Relaxed structures: Sr2SiO4

In Sr2SiO4, one Sr atom in 8 (8-fold site) was replaced by Na, K or Ba. All runs used one cell of 28 atoms, in which the atoms and the lattice relaxed.

Na substituting for Sr (8-fold site) in Sr2SiO4 (P21/c), 1 in 8, spin-polarized, relaxed in r2SCAN (VASP):
28
Lattice="5.6699 0.0424 -0.0158 0.0526 7.1191 0.0545 0.5064 0.0788 9.7148" pbc="T T T"
O 1.084 3.55 0.496
Sr 1.363 5.976 0.676
Si 1.428 1.95 0.752
O 3.885 5.84 0.771
O 5.738 1.279 1.284
O 2.657 1.941 1.816
Sr 4.513 3.624 2.044
Sr 4.305 7.169 2.986
O 0.431 5.259 3.057
O 3.039 4.88 3.589
Si 1.649 5.602 4.097
O 1.824 0.084 4.162
O 4.825 2.303 4.168
Sr 1.758 2.515 4.285
O 1.348 4.906 5.558
O 4.489 7.12 5.588
Si 4.651 1.602 5.653
Sr 4.525 4.704 5.768
O 3.333 2.29 6.34
O 5.967 1.991 6.54
Sr 1.967 7.132 6.833
Na 1.788 3.534 7.658
O 3.39 5.367 8.055
O 5.944 6.202 8.392
Sr 4.814 1.373 8.815
Si 4.712 5.334 8.99
O 2.339 1.252 9.093
O 5.16 3.748 9.12

Na substituting for Sr (8-fold site) in Sr2SiO4 (P21/c), 1 in 8, spin-polarized, relaxed in PBEsol (VASP):
28
Lattice="5.6575 0.0355 -0.0001 0.0443 7.0958 0.0539 0.5319 0.0773 9.6776" pbc="T T T"
O 1.086 3.542 0.517
Sr 1.351 5.954 0.668
Si 1.433 1.94 0.761
O 3.85 5.819 0.794
O 5.717 1.247 1.288
O 2.659 1.93 1.845
Sr 4.511 3.609 2.041
O 0.429 5.258 3.025
Sr 4.291 7.138 2.984
O 3.047 4.845 3.597
O 4.856 2.292 4.146
Si 1.647 5.584 4.085
O 1.847 0.096 4.158
Sr 1.763 2.508 4.278
O 1.324 4.886 5.55
Si 4.657 1.584 5.633
O 4.471 7.073 5.561
Sr 4.516 4.679 5.746
O 3.327 2.287 6.304
O 5.973 1.958 6.543
Sr 1.982 7.111 6.807
Na 1.789 3.532 7.64
O 3.392 5.358 8.015
O 5.958 6.191 8.38
Sr 4.839 1.362 8.802
Si 4.715 5.314 8.968
O 2.389 1.233 9.063
O 5.156 3.723 9.095

K substituting for Sr (8-fold site) in Sr2SiO4 (P21/c), 1 in 8, spin-polarized, relaxed in r2SCAN (VASP):
28
Lattice="5.7195 0.0427 -0.0083 0.0529 7.1438 0.0759 0.5236 0.1086 9.8507" pbc="T T T"
O 1.085 3.566 0.694
Si 1.445 1.957 0.839
O 3.929 5.893 0.783
Sr 1.405 6.022 0.762
O 5.797 1.257 1.318
O 2.665 1.941 1.916
Sr 4.537 3.653 2.09
Sr 4.329 7.205 3.026
O 0.403 5.316 3.115
O 3.02 4.908 3.619
Si 1.639 5.647 4.141
O 1.84 0.099 4.195
O 4.904 2.324 4.228
Sr 1.76 2.523 4.337
O 1.332 4.959 5.601
O 4.521 7.115 5.575
Si 4.69 1.565 5.684
Sr 4.554 4.725 5.78
O 3.358 2.238 6.35
O 5.977 1.902 6.627
Sr 2.008 7.169 6.923
K 1.78 3.647 7.858
O 3.568 5.57 8.134
O 6.124 6.211 8.613
Sr 4.886 1.381 8.954
Si 4.817 5.404 9.15
O 2.411 1.335 9.302
O 5.132 3.791 9.313

K substituting for Sr (8-fold site) in Sr2SiO4 (P21/c), 1 in 8, spin-polarized, relaxed in PBEsol (VASP):
28
Lattice="5.7139 0.0001 0.0214 0.0001 7.1101 0.0358 0.5738 0.0492 9.7945" pbc="T T T"
O 1.164 3.553 0.746
Sr 1.369 5.976 0.691
Si 1.494 1.949 0.839
O 3.877 5.845 0.784
O 0.109 1.197 1.328
O 2.741 1.797 1.902
Sr 4.549 3.585 2.027
O 0.395 5.326 3.043
Sr 4.296 7.12 2.952
O 3.012 4.793 3.617
Si 1.629 5.564 4.106
O 1.925 0.055 4.229
O 4.972 2.261 4.194
Sr 1.771 2.469 4.265
O 4.405 7.032 5.499
O 1.261 4.886 5.561
Si 4.679 1.525 5.653
Sr 4.512 4.65 5.762
O 3.33 2.241 6.25
O 5.954 1.767 6.647
Sr 1.987 7.115 6.896
K 1.76 3.578 7.844
O 3.527 5.545 8.069
O 6.112 6.062 8.538
Sr 4.932 1.261 8.998
Si 4.78 5.27 9.081
O 2.463 1.261 9.213
O 5.026 3.656 9.228

Ba substituting for Sr (8-fold site) in Sr2SiO4 (P21/c), 1 in 8, relaxed in r2SCAN (VASP):
28
Lattice="5.709 -0.0044 -0.013 -0.0055 7.1424 0.0143 0.514 0.0191 9.8722" pbc="T T T"
O 3.933 5.847 0.714
O 1.245 3.577 0.787
Sr 1.383 6.018 0.808
Si 1.507 1.977 0.861
O 0.144 1.242 1.41
O 2.796 1.673 1.817
Sr 4.505 3.578 1.942
Sr 4.296 7.142 2.972
O 0.284 5.232 3.186
O 2.936 4.838 3.532
Sr 1.727 2.433 4.142
Si 1.584 5.576 4.118
O 1.818 0.03 4.213
O 4.904 2.283 4.24
O 4.429 7.078 5.523
Sr 4.507 4.69 5.612
O 1.345 4.902 5.605
Si 4.634 1.53 5.69
O 3.252 2.221 6.249
O 5.874 1.841 6.704
Sr 1.904 7.148 6.875
Ba 1.762 3.597 7.944
O 3.488 5.662 8.103
O 6.103 5.939 8.57
Sr 4.831 1.157 9.113
Si 4.713 5.227 9.086
O 4.835 3.608 9.164
O 2.301 1.297 9.262

Ba substituting for Sr (8-fold site) in Sr2SiO4 (P21/c), 1 in 8, relaxed in PBEsol (VASP):
28
Lattice="5.6916 -0.0039 0.0023 -0.0049 7.1098 0.0132 0.5387 0.0177 9.8172" pbc="T T T"
O 3.895 5.831 0.726
O 1.233 3.577 0.775
Sr 1.375 5.995 0.798
Si 1.51 1.971 0.857
O 0.137 1.223 1.393
O 2.799 1.681 1.833
Sr 4.505 3.566 1.941
Sr 4.286 0.003 2.953
O 0.287 5.227 3.145
O 2.948 4.805 3.527
Sr 1.74 2.429 4.133
Si 1.586 5.555 4.099
O 1.834 0.048 4.207
O 4.928 2.283 4.218
O 4.413 7.034 5.495
Sr 4.501 4.667 5.587
O 1.326 4.872 5.589
Si 4.638 1.524 5.671
O 3.249 2.231 6.218
O 5.879 1.816 6.706
Sr 1.929 7.111 6.839
Ba 1.764 3.573 7.904
O 3.497 5.604 8.033
O 6.12 5.917 8.54
Si 4.721 5.193 9.043
Sr 4.85 1.144 9.086
O 4.861 3.569 9.143
O 2.346 1.281 9.201
